Relaxed structures: Ga2AlSb3

In Ga2AlSb3, one Al atom in 6 (site 1 of 2) was replaced by Mg, Cd or Hg. All runs used one cell of 36 atoms, in which the atoms and the lattice relaxed.

Mg substituting for Al (site 1 of 2) in Ga2AlSb3 (P3m1), 1 in 6, relaxed in PBE (VASP):
{"group": "P31m", "cell": {"a": 7.597, "c": 21.784}, "sites": [["Al", "2b", "1/3", "2/3", 0.8347], ["Al", "3c", 0, 0.6663, 0.6656], ["Ga", "1a", 0, 0, 0.1646], ["Ga", "1a", 0, 0, 0.5005], ["Ga", "2b", "1/3", "2/3", 0.1676], ["Ga", "2b", "1/3", "2/3", 0.4979], ["Ga", "3c", 0, 0.6622, 0.9997], ["Ga", "3c", 0, 0.6682, 0.3328], ["Mg", "1a", 0, 0, 0.832], ["Sb", "1a", 0, 0, 0.0407], ["Sb", "1a", 0, 0, 0.3762], ["Sb", "1a", 0, 0, 0.7041], ["Sb", "2b", "1/3", "2/3", 0.0442], ["Sb", "2b", "1/3", "2/3", 0.3742], ["Sb", "2b", "1/3", "2/3", 0.7094], ["Sb", "3c", 0, 0.6572, 0.8775], ["Sb", "3c", 0, 0.6639, 0.5409], ["Sb", "3c", 0, 0.6684, 0.209]]}

Cd substituting for Al (site 1 of 2) in Ga2AlSb3 (P3m1), 1 in 6, relaxed in PBE (VASP):
{"group": "P31m", "cell": {"a": 7.596, "c": 21.799}, "sites": [["Al", "2b", "1/3", "2/3", 0.834], ["Al", "3c", 0, 0.3341, 0.6652], ["Cd", "1a", 0, 0, 0.8318], ["Ga", "1a", 0, 0, 0.1648], ["Ga", "1a", 0, 0, 0.5004], ["Ga", "2b", "1/3", "2/3", 0.1679], ["Ga", "2b", "1/3", "2/3", 0.4978], ["Ga", "3c", 0, 0.3317, 0.3329], ["Ga", "3c", 0, 0.3377, 0.0002], ["Sb", "1a", 0, 0, 0.0408], ["Sb", "1a", 0, 0, 0.3762], ["Sb", "1a", 0, 0, 0.7034], ["Sb", "2b", "1/3", "2/3", 0.0446], ["Sb", "2b", "1/3", "2/3", 0.3741], ["Sb", "2b", "1/3", "2/3", 0.709], ["Sb", "3c", 0, 0.3315, 0.2091], ["Sb", "3c", 0, 0.3361, 0.5407], ["Sb", "3c", 0, 0.3445, 0.8779]]}

Hg substituting for Al (site 1 of 2) in Ga2AlSb3 (P3m1), 1 in 6, relaxed in PBE (VASP):
{"group": "P31m", "cell": {"a": 7.594, "c": 21.811}, "sites": [["Al", "2b", "1/3", "2/3", 0.1665], ["Al", "3c", 0, 0.6655, 0.335], ["Ga", "1a", 0, 0, 0.4997], ["Ga", "1a", 0, 0, 0.835], ["Ga", "2b", "1/3", "2/3", 0.5023], ["Ga", "2b", "1/3", "2/3", 0.8319], ["Ga", "3c", 0, 0.6625, 0.9995], ["Ga", "3c", 0, 0.6683, 0.667], ["Hg", "1a", 0, 0, 0.1687], ["Sb", "1a", 0, 0, 0.2968], ["Sb", "1a", 0, 0, 0.6238], ["Sb", "1a", 0, 0, 0.959], ["Sb", "2b", "1/3", "2/3", 0.2911], ["Sb", "2b", "1/3", "2/3", 0.6259], ["Sb", "2b", "1/3", "2/3", 0.9552], ["Sb", "3c", 0, 0.6559, 0.1219], ["Sb", "3c", 0, 0.664, 0.4594], ["Sb", "3c", 0, 0.6685, 0.7908]]}
